Relaxed structures: GeTe

A uniaxial stress strained GeTe along [0001]. Positive strain is tensile. The atoms and the rest of the lattice relaxed, so that the only stress is the imposed one.

GeTe (R3m), -1.2% uniaxial strain along [0001], relaxed in PBEsol (VASP):
{"group": "R3m", "cell": {"a": 4.174, "c": 10.359}, "sites": [["Ge", "3a", 0, 0, 0.0009], ["Te", "3a", 0, 0, 0.4781]]}

GeTe (R3m), +1.2% uniaxial strain along [0001], relaxed in PBEsol (VASP):
{"group": "R3m", "cell": {"a": 4.152, "c": 10.61}, "sites": [["Ge", "3a", 0, 0, 0.0024], ["Te", "3a", 0, 0, 0.4766]]}

GeTe (R3m), +2.4% uniaxial strain along [0001], relaxed in PBEsol (VASP):
{"group": "R3m", "cell": {"a": 4.143, "c": 10.736}, "sites": [["Ge", "3a", 0, 0, 0.9968], ["Te", "3a", 0, 0, 0.5242]]}

GeTe (R3m), +2.4% uniaxial strain along [0001], other dimensions held, relaxed in PBEsol (VASP):
{"group": "R3m", "cell": {"a": 4.163, "c": 10.736}, "sites": [["Ge", "3a", 0, 0, 0.0035], ["Te", "3a", 0, 0, 0.4755]]}
